Relaxed structures from a DFT study of Ge on Mo's site in MoS2 (R3m)

They can include metastable forms and reference structures, such as a clean host or a free molecule. Learned potentials proposed many of the starting structures, and made any amorphous part.

A periodic cell (GeMo31S64, charge +1, atomic moments summing to 0.8 μB), relaxed in r2SCAN+rVV10:
96
Lattice="-12.7017 0 0 -6.3508 -11 0 -6.3508 -3.6667 12.3898" pbc="T T T"
Ge -19.05 -10.999 0.002
Mo -14.292 -8.251 -0.001
Mo -3.185 -5.49 -0.001
S -15.879 -9.162 1.543
S -9.523 -9.163 1.541
S -6.352 -9.121 1.516
S -12.702 -3.65 1.536
S -11.067 -0.934 1.519
S -1.637 -0.933 1.519
S -12.701 -9.162 1.552
S -14.287 -6.412 1.55
S -11.117 -6.414 1.552
S -7.941 -6.383 1.568
S -4.761 -6.384 1.571
S -9.497 -3.682 1.573
S -6.35 -3.663 1.55
S -3.204 -3.681 1.574
S -7.91 -0.926 1.569
S -4.793 -0.926 1.57
S -19.053 -10.996 4.645
S -15.878 -10.997 4.643
S -12.702 -10.996 4.643
S -9.527 -10.997 4.643
S -17.466 -8.246 4.643
S -14.292 -8.248 4.641
S -11.112 -8.248 4.641
S -7.938 -8.246 4.643
S -15.877 -5.497 4.644
S -12.702 -5.494 4.642
S -9.527 -5.497 4.643
S -6.351 -5.496 4.644
S -14.29 -2.746 4.644
S -11.114 -2.745 4.643
S -7.94 -2.745 4.644
S -4.763 -2.745 4.644
Mo -19.052 -12.829 6.198
Mo -15.878 -12.829 6.197
Mo -12.702 -12.829 6.196
Mo -9.526 -12.829 6.197
Mo -17.465 -10.079 6.197
Mo -14.289 -10.081 6.195
Mo -11.114 -10.081 6.195
Mo -7.939 -10.079 6.197
Mo -15.877 -7.329 6.195
Mo -12.702 -7.33 6.191
Mo -9.526 -7.329 6.195
Mo -6.351 -7.329 6.196
Mo -14.29 -4.579 6.196
Mo -11.114 -4.579 6.195
Mo -7.939 -4.579 6.195
Mo -4.763 -4.579 6.196
S -19.053 -10.996 7.75
S -12.702 -10.997 7.749
S -17.465 -8.245 7.75
S -14.289 -8.246 7.745
S -11.115 -8.246 7.745
S -15.878 -5.496 7.749
S -12.702 -5.497 7.746
S -9.526 -5.495 7.748
S -6.351 -5.495 7.749
S -7.939 -2.746 7.75
S -4.764 -2.746 7.75
S -15.877 -10.996 7.75
S -9.527 -10.996 7.75
S -7.939 -8.245 7.75
S -14.29 -2.747 7.75
S -11.114 -2.747 7.75
S -22.229 -12.827 10.844
S -19.052 -12.828 10.836
S -15.875 -12.83 10.844
S -20.638 -10.079 10.839
S -17.469 -10.08 10.836
S -11.111 -10.051 10.817
S -14.292 -10.049 10.819
S -19.054 -7.319 10.85
S -15.849 -7.348 10.814
S -12.701 -7.33 10.837
S -9.555 -7.348 10.814
S -14.261 -4.592 10.818
S -11.144 -4.593 10.817
S -12.702 -12.789 10.87
S -17.422 -4.598 10.871
S -7.984 -4.598 10.87
Mo -17.46 -11.917 12.388
Mo -14.319 -11.831 12.386
Mo -11.082 -11.834 12.388
Mo -19.051 -9.158 12.388
Mo -15.872 -9.158 12.388
Mo -12.699 -9.161 12.388
Mo -17.392 -6.472 12.387
Mo -8.009 -6.474 12.388
Mo -14.287 -6.413 12.388
Mo -11.114 -6.413 12.388
Mo -15.786 -3.674 12.388
Mo -12.702 -3.671 12.388
Mo -9.621 -3.676 12.387

A periodic cell (GeMo31S64, charge +1, atomic moments summing to 0.9 μB), relaxed in r2SCAN+rVV10:
96
Lattice="-12.7017 0 0 -6.3508 -11 0 -6.3508 -3.6667 12.3898" pbc="T T T"
Ge -6.351 -10.999 0.002
Mo -14.289 -8.246 -0.001
S -15.876 -9.162 1.544
S -9.521 -9.163 1.541
S -6.349 -9.117 1.522
S -12.7 -3.658 1.541
S -11.076 -0.932 1.524
S -1.633 -0.939 1.526
S -12.7 -9.161 1.555
S -14.288 -6.413 1.556
S -11.117 -6.415 1.555
S -7.942 -6.381 1.571
S -4.761 -6.383 1.569
S -9.501 -3.68 1.571
S -6.352 -3.662 1.551
S -3.202 -3.681 1.572
S -7.912 -0.924 1.569
S -4.793 -0.925 1.572
S -19.053 -10.996 4.644
S -15.878 -10.997 4.643
S -12.702 -10.996 4.643
S -9.526 -10.997 4.643
S -17.466 -8.246 4.643
S -14.291 -8.247 4.641
S -11.112 -8.247 4.642
S -7.938 -8.246 4.643
S -15.877 -5.496 4.643
S -12.702 -5.495 4.642
S -9.527 -5.497 4.643
S -6.351 -5.497 4.644
S -14.29 -2.746 4.643
S -11.114 -2.746 4.643
S -7.939 -2.746 4.644
S -4.763 -2.745 4.644
Mo -19.052 -12.829 6.197
Mo -15.877 -12.829 6.196
Mo -12.702 -12.83 6.196
Mo -9.526 -12.83 6.197
Mo -17.465 -10.079 6.196
Mo -14.289 -10.08 6.195
Mo -11.114 -10.081 6.196
Mo -7.939 -10.08 6.197
Mo -15.877 -7.329 6.195
Mo -12.702 -7.33 6.193
Mo -9.526 -7.33 6.196
Mo -6.351 -7.329 6.196
Mo -14.29 -4.579 6.195
Mo -11.114 -4.579 6.196
Mo -7.939 -4.579 6.196
Mo -4.763 -4.579 6.196
S -19.053 -10.996 7.75
S -12.702 -10.997 7.75
S -17.465 -8.245 7.75
S -14.289 -8.246 7.746
S -11.115 -8.246 7.746
S -15.878 -5.496 7.749
S -12.702 -5.497 7.746
S -9.526 -5.496 7.749
S -6.351 -5.495 7.75
S -15.877 -10.996 7.75
S -9.527 -10.996 7.751
S -7.939 -8.245 7.75
S -14.29 -2.747 7.75
S -11.114 -2.746 7.75
S -7.939 -2.746 7.75
S -4.764 -2.746 7.75
S -22.225 -12.828 10.842
S -19.051 -12.827 10.832
S -15.873 -12.83 10.844
S -20.638 -10.079 10.833
S -17.469 -10.081 10.833
S -14.293 -10.047 10.815
S -11.111 -10.05 10.818
S -19.051 -7.326 10.846
S -15.853 -7.346 10.816
S -12.703 -7.329 10.836
S -9.553 -7.348 10.816
S -14.264 -4.59 10.817
S -11.144 -4.592 10.815
S -12.699 -12.785 10.864
S -17.431 -4.596 10.867
S -7.981 -4.604 10.864
Mo -17.466 -11.913 12.388
Mo -14.314 -11.828 12.386
Mo -11.08 -11.834 12.387
Mo -19.054 -9.163 12.388
Mo -15.873 -9.16 12.388
Mo -12.701 -9.16 12.388
Mo -9.531 -9.159 12.388
Mo -17.405 -6.475 12.387
Mo -8 -6.477 12.388
Mo -14.288 -6.412 12.388
Mo -11.116 -6.412 12.388
Mo -15.792 -3.672 12.388
Mo -12.702 -3.668 12.388
Mo -9.614 -3.684 12.387

A periodic cell (GeMo15S32, net moment 2 μB), relaxed in HSE06:
48
Lattice="6.3508 -3.6667 -6.1949 0 7.3333 -6.1949 6.3508 3.6667 6.1949" pbc="T T T"
S 4.766 0.972 -7.755
S 7.942 0.972 -7.755
S 3.202 3.651 -7.752
S 9.506 3.651 -7.753
S 4.792 6.405 -7.753
S 7.916 6.405 -7.753
S 6.354 -1.725 -7.71
S 6.354 3.68 -7.729
S 1.614 6.379 -7.693
S 11.095 6.38 -7.694
Mo 4.743 -0.81 -6.2
Mo 7.965 -0.81 -6.2
Mo 3.194 1.846 -6.197
Mo 6.354 1.849 -6.198
Mo 9.515 1.847 -6.198
Mo 4.765 4.587 -6.197
Mo 7.944 4.587 -6.197
Mo 3.266 7.3 -6.197
Mo 6.355 7.328 -6.197
Mo 9.444 7.301 -6.198
S 6.354 -1.726 -4.692
S 6.355 3.68 -4.664
S 1.615 6.378 -4.701
S 11.094 6.377 -4.702
S 4.767 0.97 -4.641
S 7.942 0.97 -4.641
S 3.202 3.65 -4.641
S 9.507 3.651 -4.642
S 4.793 6.404 -4.639
S 7.917 6.404 -4.64
S 3.167 1.832 -1.523
S 6.354 1.833 -1.538
S 9.54 1.832 -1.524
S 4.762 4.577 -1.534
S 7.946 4.577 -1.534
S 6.354 7.308 -1.533
Ge 0.004 0.009 -0.003
Mo 4.77 2.747 -0.001
Mo 7.939 2.747 -0.002
Mo 6.354 5.487 -0.001
Mo 4.736 8.166 -0.004
Mo 7.973 8.166 -0.003
S 3.167 1.833 1.518
S 6.355 1.833 1.536
S 9.542 1.833 1.517
S 4.761 4.576 1.533
S 7.948 4.576 1.533
S 6.354 7.31 1.527

A periodic cell (GeMo15S32, charge -1, net moment 1 μB), relaxed in HSE06:
48
Lattice="6.3508 -3.6667 -6.1949 0 7.3333 -6.1949 6.3508 3.6667 6.1949" pbc="T T T"
S 4.773 0.968 -7.753
S 7.944 0.956 -7.754
S 9.49 3.644 -7.758
S 3.211 3.651 -7.756
S 7.908 6.399 -7.761
S 6.356 -1.744 -7.698
S 6.352 3.678 -7.729
S 1.606 6.386 -7.686
S 4.783 6.413 -7.745
S 11.079 6.369 -7.688
Mo 4.755 -0.816 -6.199
Mo 6.357 1.846 -6.199
Mo 9.504 1.849 -6.197
Mo 3.202 1.85 -6.197
Mo 1.643 4.51 -6.198
Mo 4.761 4.588 -6.198
Mo 7.941 4.587 -6.198
Mo 6.358 7.309 -6.196
Mo 9.418 7.304 -6.198
S 6.355 -1.747 -4.705
S 6.351 3.678 -4.666
S 1.604 6.386 -4.711
S 11.077 6.368 -4.71
S 4.773 0.969 -4.642
S 7.942 0.956 -4.642
S 9.491 3.645 -4.637
S 3.212 3.652 -4.639
S 4.782 6.413 -4.648
S 7.909 6.399 -4.632
S 3.194 1.841 -1.536
S 6.361 1.828 -1.525
S 9.545 1.83 -1.523
S 4.764 4.587 -1.529
S 7.952 4.583 -1.53
S 6.353 7.322 -1.525
Mo 3.257 0.019 -0.001
Mo 1.643 2.826 -0.004
Mo 4.768 2.754 0
Mo 7.952 2.751 -0.001
Mo 6.359 5.497 0
Mo 4.708 8.161 -0.004
S 3.192 1.842 1.533
S 6.361 1.829 1.524
S 9.546 1.831 1.517
S 4.762 4.588 1.529
S 7.954 4.584 1.53
S 6.352 7.326 1.52
Ge 6.348 3.663 6.187

A periodic cell (GeMo15S32, charge -2), relaxed in HSE06:
48
Lattice="6.3508 -3.6667 -6.1949 0 7.3333 -6.1949 6.3508 3.6667 6.1949" pbc="T T T"
S 4.768 0.95 -7.769
S 7.934 0.95 -7.769
S 3.211 3.65 -7.768
S 9.492 3.65 -7.768
S 4.79 6.405 -7.76
S 7.913 6.406 -7.76
S 6.351 -1.773 -7.702
S 6.351 3.668 -7.748
S 1.629 6.385 -7.695
S 11.074 6.384 -7.697
Mo 3.205 1.846 -6.212
Mo 6.352 1.837 -6.214
Mo 9.497 1.847 -6.212
Mo 4.771 4.579 -6.213
Mo 7.932 4.58 -6.213
Mo 6.352 7.306 -6.21
S 6.351 -1.775 -4.725
S 4.769 0.951 -4.655
S 7.933 0.951 -4.654
S 3.212 3.649 -4.657
S 9.491 3.649 -4.657
S 6.352 3.668 -4.678
S 1.628 6.384 -4.728
S 4.791 6.403 -4.661
S 7.913 6.403 -4.661
S 11.074 6.383 -4.728
S 3.182 1.834 -1.538
S 6.35 1.827 -1.54
S 9.519 1.834 -1.539
S 4.756 4.586 -1.543
S 7.946 4.587 -1.543
S 6.351 7.326 -1.54
Mo 3.263 -0.003 -0.014
Mo 9.44 -0.003 -0.016
Mo 1.632 2.828 -0.016
Mo 4.764 2.751 -0.013
Mo 7.938 2.751 -0.014
Mo 11.07 2.828 -0.017
Mo 6.351 5.496 -0.015
Mo 4.713 8.17 -0.018
Mo 7.99 8.17 -0.017
S 3.181 1.834 1.51
S 6.352 1.826 1.513
S 9.521 1.834 1.508
S 4.754 4.587 1.516
S 7.948 4.587 1.515
S 6.351 7.328 1.505
Ge 6.352 3.667 6.175

A periodic cell (GeMo15S32, charge +2, net moment 2 μB), relaxed in HSE06:
48
Lattice="6.3508 -3.6667 -6.1949 0 7.3333 -6.1949 6.3508 3.6667 6.1949" pbc="T T T"
S 4.766 0.973 -7.753
S 7.951 0.96 -7.757
S 3.197 3.65 -7.751
S 7.903 6.394 -7.769
S 6.356 -1.738 -7.712
S 6.352 3.678 -7.726
S 1.614 6.398 -7.702
S 4.79 6.412 -7.749
S 11.061 6.382 -7.703
Ge 6.341 -3.652 -6.187
Mo 4.754 -0.803 -6.204
Mo 3.179 1.833 -6.196
Mo 6.362 1.842 -6.196
Mo 1.649 4.523 -6.195
Mo 11.049 4.502 -6.198
Mo 4.761 4.587 -6.196
Mo 7.951 4.586 -6.196
Mo 3.261 7.328 -6.197
Mo 9.401 7.289 -6.204
S 6.356 -1.743 -4.693
S 6.353 3.68 -4.665
S 1.623 6.393 -4.683
S 11.052 6.376 -4.688
S 4.765 0.967 -4.642
S 7.953 0.956 -4.638
S 3.199 3.648 -4.639
S 9.503 3.639 -4.633
S 4.792 6.414 -4.644
S 7.906 6.397 -4.626
S 3.151 7.307 -1.564
S 3.184 1.837 -1.537
S 6.36 1.838 -1.547
S 9.552 1.818 -1.53
S 4.774 4.579 -1.541
S 7.941 4.574 -1.542
S 6.35 7.333 -1.528
Mo 6.369 0.003 -0.003
Mo 4.78 2.748 -0.004
Mo 7.951 2.743 -0.005
Mo 1.636 2.84 -0.007
Mo 3.176 5.502 -0.002
Mo 6.363 5.492 -0.002
S 3.185 1.84 1.529
S 6.362 1.838 1.54
S 9.554 1.817 1.514
S 4.776 4.577 1.536
S 7.941 4.571 1.539
S 6.349 7.333 1.524

A periodic cell (GeMo15S32, charge -4), relaxed in HSE06:
48
Lattice="6.3508 -3.6667 -6.1949 0 7.3333 -6.1949 6.3508 3.6667 6.1949" pbc="T T T"
S 1.688 6.36 -7.755
S 10.999 6.359 -7.755
S 6.344 -1.73 -7.743
S 4.77 0.943 -7.74
S 7.918 0.943 -7.739
S 3.198 3.661 -7.733
S 6.344 3.668 -7.749
S 9.49 3.662 -7.732
S 4.782 6.4 -7.73
S 7.907 6.398 -7.73
Mo 4.737 -0.854 -6.187
Mo 7.953 -0.855 -6.186
Mo 3.199 1.846 -6.192
Mo 6.345 1.849 -6.192
Mo 9.49 1.846 -6.192
Mo 1.619 4.534 -6.19
Mo 11.07 4.534 -6.189
Mo 4.78 4.568 -6.19
Mo 7.911 4.569 -6.189
Mo 3.24 7.316 -6.186
Mo 6.346 7.306 -6.188
Mo 9.448 7.315 -6.186
S 6.345 -1.71 -4.621
S 4.769 0.949 -4.639
S 7.92 0.948 -4.639
S 3.198 3.656 -4.648
S 6.345 3.666 -4.634
S 9.491 3.656 -4.646
S 1.7 6.348 -4.609
S 10.992 6.35 -4.61
S 4.785 6.397 -4.644
S 7.904 6.397 -4.643
S 3.159 1.825 -1.513
S 6.345 1.82 -1.522
S 9.53 1.824 -1.513
S 4.75 4.583 -1.522
S 7.938 4.583 -1.523
S 6.343 7.343 -1.522
Mo 4.759 2.745 0.006
Mo 7.932 2.745 0.007
Mo 6.346 5.494 0.005
Ge 6.346 10.953 0.012
S 3.16 1.826 1.525
S 6.345 1.823 1.538
S 9.53 1.825 1.524
S 4.75 4.585 1.534
S 7.94 4.585 1.535
S 6.345 7.342 1.53

A periodic cell (GeMo15S32, charge -3, net moment 1 μB), relaxed in HSE06:
48
Lattice="6.3508 -3.6667 -6.1949 0 7.3333 -6.1949 6.3508 3.6667 6.1949" pbc="T T T"
S 4.77 0.948 -7.766
S 7.928 0.947 -7.765
S 3.203 3.658 -7.761
S 6.349 3.671 -7.759
S 9.494 3.658 -7.76
S 4.785 6.406 -7.756
S 7.912 6.404 -7.757
S 6.348 -1.752 -7.733
S 1.653 6.376 -7.735
S 11.044 6.376 -7.736
Mo 4.737 -0.845 -6.209
Mo 7.964 -0.846 -6.208
Mo 3.205 1.846 -6.213
Mo 6.351 1.844 -6.214
Mo 9.497 1.846 -6.212
Mo 1.633 4.523 -6.211
Mo 4.777 4.575 -6.212
Mo 7.925 4.575 -6.211
Mo 3.25 7.316 -6.206
Mo 6.351 7.306 -6.209
Mo 9.45 7.316 -6.207
S 6.349 -1.744 -4.682
S 4.771 0.951 -4.657
S 7.929 0.95 -4.656
S 3.205 3.653 -4.662
S 6.35 3.669 -4.666
S 9.495 3.653 -4.66
S 1.658 6.369 -4.676
S 4.789 6.402 -4.66
S 7.911 6.401 -4.659
S 11.043 6.371 -4.678
S 3.168 1.829 -1.533
S 6.348 1.826 -1.542
S 9.529 1.828 -1.534
S 4.756 4.585 -1.543
S 7.942 4.585 -1.544
S 6.348 7.338 -1.54
Mo 4.762 2.746 -0.013
Mo 7.939 2.746 -0.014
Mo 6.351 5.496 -0.014
Mo 4.717 8.19 -0.016
Ge 6.353 10.986 -0.014
S 3.17 1.828 1.508
S 6.35 1.827 1.517
S 9.53 1.828 1.507
S 4.756 4.585 1.516
S 7.945 4.585 1.516
S 6.35 7.337 1.508

A periodic cell (GeMo15S32, charge +1, net moment 1 μB), relaxed in HSE06:
48
Lattice="6.3508 -3.6667 -6.1949 0 7.3333 -6.1949 6.3508 3.6667 6.1949" pbc="T T T"
S 4.763 0.957 -7.752
S 7.944 0.958 -7.753
S 4.793 6.409 -7.751
S 7.914 6.409 -7.752
S 6.354 -1.755 -7.715
S 3.202 3.651 -7.749
S 6.353 3.673 -7.73
S 9.504 3.651 -7.75
S 1.633 6.392 -7.707
S 11.074 6.391 -7.708
Mo 4.74 -0.83 -6.199
Mo 7.97 -0.83 -6.199
Mo 3.186 1.834 -6.197
Mo 6.356 1.84 -6.197
Mo 1.65 4.521 -6.197
Mo 11.06 4.52 -6.198
Mo 4.771 4.583 -6.196
Mo 7.939 4.583 -6.197
Mo 3.266 7.312 -6.198
Mo 9.444 7.312 -6.199
S 6.355 -1.762 -4.689
S 6.355 3.672 -4.662
S 1.638 6.389 -4.685
S 11.069 6.387 -4.684
S 4.763 0.954 -4.641
S 7.946 0.954 -4.641
S 3.203 3.648 -4.643
S 9.506 3.648 -4.643
S 4.795 6.409 -4.641
S 7.915 6.409 -4.641
S 3.172 1.837 -1.527
S 6.353 1.837 -1.546
S 9.534 1.837 -1.528
S 4.769 4.58 -1.541
S 7.938 4.581 -1.541
S 6.354 7.336 -1.528
Ge 0.003 0.009 -0.002
Mo 6.356 -0.001 -0.003
Mo 4.777 2.748 -0.003
Mo 7.933 2.747 -0.003
Mo 3.174 5.501 -0.003
Mo 6.355 5.493 -0.003
S 3.174 1.837 1.522
S 6.355 1.836 1.541
S 9.535 1.836 1.521
S 4.771 4.579 1.537
S 7.938 4.579 1.537
S 6.354 7.335 1.521

A periodic cell (GeMo15S32, net moment 2 μB), relaxed in DD-RSH-CAM:
48
Lattice="6.3508 -3.6667 -6.1949 0 7.3333 -6.1949 6.3508 3.6667 6.1949" pbc="T T T"
S 4.766 0.972 -7.753
S 7.942 0.972 -7.754
S 3.202 3.651 -7.752
S 9.506 3.651 -7.753
S 4.792 6.405 -7.753
S 7.916 6.405 -7.753
S 6.354 -1.724 -7.713
S 6.354 3.68 -7.728
S 1.615 6.378 -7.696
S 11.094 6.379 -7.697
Mo 4.744 -0.812 -6.2
Mo 7.965 -0.812 -6.2
Mo 3.193 1.847 -6.197
Mo 6.355 1.849 -6.198
Mo 9.516 1.847 -6.197
Mo 4.765 4.586 -6.197
Mo 7.944 4.587 -6.197
Mo 3.264 7.3 -6.197
Mo 6.354 7.329 -6.196
Mo 9.445 7.3 -6.198
S 6.355 -1.725 -4.69
S 6.355 3.68 -4.665
S 1.616 6.377 -4.698
S 11.092 6.376 -4.698
S 4.767 0.969 -4.642
S 7.942 0.97 -4.642
S 3.202 3.65 -4.641
S 9.507 3.65 -4.642
S 4.793 6.404 -4.64
S 7.917 6.405 -4.64
S 3.167 1.832 -1.523
S 6.354 1.833 -1.538
S 9.54 1.833 -1.524
S 4.762 4.577 -1.534
S 7.946 4.578 -1.534
S 6.354 7.309 -1.533
Ge 0.004 0.008 -0.003
Mo 4.77 2.747 -0.001
Mo 7.939 2.747 -0.002
Mo 6.354 5.488 -0.001
Mo 4.735 8.168 -0.004
Mo 7.974 8.168 -0.003
S 3.167 1.834 1.518
S 6.355 1.833 1.535
S 9.542 1.833 1.517
S 4.761 4.576 1.533
S 7.947 4.576 1.533
S 6.354 7.311 1.527

A periodic cell (GeMo15S32, charge -1, net moment 1 μB), relaxed in DD-RSH-CAM:
48
Lattice="6.3508 -3.6667 -6.1949 0 7.3333 -6.1949 6.3508 3.6667 6.1949" pbc="T T T"
S 4.77 0.958 -7.752
S 7.937 0.958 -7.752
S 3.217 3.649 -7.758
S 9.488 3.648 -7.758
S 7.919 6.41 -7.751
S 6.354 -1.746 -7.7
S 6.352 3.68 -7.731
S 1.619 6.373 -7.689
S 4.786 6.412 -7.749
S 11.085 6.372 -7.69
Mo 4.743 -0.835 -6.199
Mo 7.972 -0.837 -6.199
Mo 3.207 1.848 -6.198
Mo 6.356 1.846 -6.199
Mo 9.504 1.847 -6.198
Mo 1.664 4.508 -6.198
Mo 11.045 4.506 -6.199
Mo 4.768 4.585 -6.198
Mo 7.942 4.584 -6.198
Mo 6.356 7.308 -6.197
Mo 9.442 7.328 -6.198
S 6.355 -1.75 -4.702
S 6.354 3.679 -4.664
S 1.622 6.371 -4.705
S 11.082 6.368 -4.705
S 4.772 0.957 -4.643
S 7.938 0.956 -4.643
S 3.218 3.647 -4.637
S 9.49 3.646 -4.637
S 4.787 6.41 -4.644
S 7.921 6.409 -4.642
S 3.178 1.834 -1.529
S 6.354 1.834 -1.524
S 9.532 1.832 -1.528
S 4.76 4.59 -1.53
S 7.947 4.59 -1.53
S 6.353 7.338 -1.518
Ge 0.003 0.003 -0.004
Mo 3.264 -0.001 -0.003
Mo 4.761 2.752 -0.001
Mo 7.951 2.752 -0.002
Mo 6.356 5.499 0
S 3.179 1.833 1.525
S 6.356 1.832 1.522
S 9.533 1.831 1.523
S 4.759 4.588 1.53
S 7.95 4.587 1.53
S 6.354 7.34 1.512

A periodic cell (GeMo15S32, charge -2), relaxed in DD-RSH-CAM:
48
Lattice="6.3508 -3.6667 -6.1949 0 7.3333 -6.1949 6.3508 3.6667 6.1949" pbc="T T T"
S 4.768 0.949 -7.769
S 7.933 0.95 -7.769
S 3.209 3.651 -7.767
S 9.491 3.651 -7.767
S 6.351 -1.767 -7.706
S 6.35 3.67 -7.75
S 1.629 6.384 -7.7
S 11.072 6.383 -7.702
Mo 4.729 -0.839 -6.211
Mo 3.208 1.845 -6.213
Mo 6.352 1.838 -6.215
Mo 9.497 1.845 -6.213
Mo 1.643 4.51 -6.212
Mo 4.773 4.578 -6.214
Mo 7.931 4.578 -6.214
Mo 3.259 7.322 -6.208
Mo 6.353 7.305 -6.211
Mo 9.445 7.322 -6.21
S 6.352 -1.768 -4.719
S 4.77 0.95 -4.655
S 7.933 0.951 -4.655
S 3.211 3.649 -4.658
S 9.492 3.649 -4.658
S 6.352 3.668 -4.678
S 1.629 6.382 -4.721
S 4.79 6.404 -4.661
S 7.914 6.403 -4.661
S 11.072 6.381 -4.722
S 4.787 -0.926 -1.565
S 7.913 -0.926 -1.566
S 3.176 1.831 -1.535
S 6.35 1.83 -1.541
S 9.524 1.831 -1.537
S 4.756 4.586 -1.543
S 7.945 4.587 -1.544
S 6.35 7.332 -1.538
Mo 4.762 2.748 -0.013
Mo 7.942 2.748 -0.014
Mo 1.625 2.828 -0.015
Mo 6.352 5.496 -0.015
Mo 4.71 8.176 -0.018
S 3.178 1.831 1.509
S 6.352 1.828 1.514
S 9.525 1.83 1.507
S 4.755 4.586 1.516
S 7.948 4.586 1.516
S 6.351 7.332 1.503
Ge 6.351 3.67 6.177

A periodic cell (GeMo15S32, charge +2, net moment 2 μB), relaxed in DD-RSH-CAM:
48
Lattice="6.3508 -3.6667 -6.1949 0 7.3333 -6.1949 6.3508 3.6667 6.1949" pbc="T T T"
S 4.769 0.976 -7.756
S 7.901 6.391 -7.773
S 6.356 -1.73 -7.72
S 3.192 3.652 -7.746
S 6.354 3.675 -7.726
S 1.606 6.407 -7.707
S 4.788 6.415 -7.743
S 11.047 6.38 -7.708
Mo 4.758 -0.798 -6.204
Mo 3.184 1.829 -6.197
Mo 6.361 1.839 -6.197
Mo 1.636 4.531 -6.195
Mo 11.057 4.501 -6.198
Mo 4.764 4.583 -6.197
Mo 7.949 4.588 -6.197
Mo 3.246 7.329 -6.195
Mo 9.396 7.275 -6.203
S 6.355 -1.735 -4.686
S 6.355 3.676 -4.666
S 1.611 6.404 -4.677
S 11.039 6.375 -4.684
S 4.768 0.97 -4.64
S 7.955 0.955 -4.638
S 9.506 3.637 -4.637
S 3.195 3.651 -4.644
S 4.791 6.415 -4.65
S 7.903 6.394 -4.623
S 6.364 1.837 -1.552
S 1.604 4.625 -1.562
S 3.154 7.305 -1.561
S 3.19 1.845 -1.535
S 9.559 1.817 -1.528
S 4.779 4.576 -1.54
S 7.945 4.569 -1.542
S 6.35 7.325 -1.531
Mo 6.378 0.006 -0.002
Ge 12.684 0.02 0.006
Mo 4.788 2.745 -0.003
Mo 7.943 2.74 -0.004
Mo 1.642 2.84 -0.006
Mo 3.176 5.5 -0.003
Mo 6.367 5.49 -0.003
S 3.19 1.848 1.529
S 6.365 1.837 1.547
S 9.561 1.817 1.514
S 4.78 4.575 1.535
S 7.944 4.566 1.538
S 6.348 7.325 1.526

A periodic cell (GeMo15S32, charge -4), relaxed in DD-RSH-CAM with forces of up to 0.11 eV/Å left:
48
Lattice="6.3508 -3.6667 -6.1949 0 7.3333 -6.1949 6.3508 3.6667 6.1949" pbc="T T T"
S 6.344 3.669 -7.754
S 1.691 6.361 -7.751
S 10.997 6.359 -7.752
S 6.344 -1.728 -7.737
S 4.773 0.946 -7.745
S 7.915 0.946 -7.744
S 3.2 3.662 -7.734
S 9.486 3.663 -7.734
S 4.785 6.398 -7.734
S 7.903 6.395 -7.734
Mo 4.743 -0.844 -6.185
Mo 7.948 -0.845 -6.185
Mo 3.202 1.846 -6.194
Mo 9.488 1.847 -6.194
Mo 6.344 1.851 -6.193
Mo 1.623 4.534 -6.191
Mo 11.066 4.532 -6.191
Mo 4.782 4.568 -6.189
Mo 7.907 4.568 -6.189
Mo 3.245 7.307 -6.184
Mo 6.346 7.304 -6.187
Mo 9.443 7.303 -6.185
S 6.345 -1.708 -4.627
S 4.772 0.954 -4.635
S 7.917 0.953 -4.636
S 3.199 3.657 -4.646
S 6.344 3.667 -4.629
S 9.489 3.656 -4.645
S 1.702 6.347 -4.611
S 4.788 6.395 -4.64
S 7.899 6.393 -4.638
S 10.992 6.35 -4.613
S 3.156 1.823 -1.508
S 6.345 1.818 -1.523
S 9.533 1.82 -1.507
S 4.75 4.583 -1.523
S 7.938 4.582 -1.524
S 6.344 7.344 -1.524
Mo 4.76 2.743 0.006
Mo 7.931 2.743 0.007
Mo 6.346 5.496 0.004
Ge 6.346 10.955 0.013
S 3.159 1.824 1.523
S 6.345 1.823 1.54
S 9.532 1.822 1.522
S 4.751 4.586 1.532
S 7.94 4.586 1.534
S 6.345 7.344 1.53

A periodic cell (GeMo15S32, charge -3, net moment 1 μB), relaxed in DD-RSH-CAM:
48
Lattice="6.3508 -3.6667 -6.1949 0 7.3333 -6.1949 6.3508 3.6667 6.1949" pbc="T T T"
S 4.77 0.948 -7.766
S 7.928 0.947 -7.765
S 3.203 3.658 -7.76
S 6.349 3.671 -7.758
S 9.494 3.658 -7.759
S 4.785 6.406 -7.756
S 7.912 6.404 -7.756
S 6.348 -1.752 -7.733
S 1.653 6.376 -7.735
S 11.044 6.376 -7.735
Mo 4.737 -0.845 -6.209
Mo 7.964 -0.846 -6.208
Mo 3.205 1.846 -6.213
Mo 6.351 1.844 -6.214
Mo 9.497 1.846 -6.212
Mo 1.633 4.523 -6.211
Mo 4.777 4.575 -6.212
Mo 7.925 4.575 -6.211
Mo 3.25 7.316 -6.206
Mo 6.351 7.306 -6.209
Mo 9.45 7.316 -6.207
S 6.349 -1.744 -4.683
S 4.771 0.951 -4.657
S 7.929 0.95 -4.657
S 3.205 3.653 -4.662
S 6.35 3.669 -4.667
S 9.495 3.653 -4.661
S 1.658 6.369 -4.677
S 4.789 6.402 -4.661
S 7.911 6.401 -4.66
S 11.043 6.371 -4.679
S 3.168 1.829 -1.533
S 6.348 1.827 -1.541
S 9.529 1.828 -1.534
S 4.756 4.585 -1.543
S 7.942 4.585 -1.544
S 6.348 7.338 -1.54
Mo 4.762 2.746 -0.013
Mo 7.939 2.746 -0.014
Mo 6.351 5.496 -0.014
Mo 4.717 8.19 -0.016
Ge 6.353 10.986 -0.014
S 3.17 1.828 1.508
S 6.35 1.827 1.517
S 9.53 1.828 1.506
S 4.756 4.585 1.516
S 7.945 4.585 1.516
S 6.35 7.337 1.507
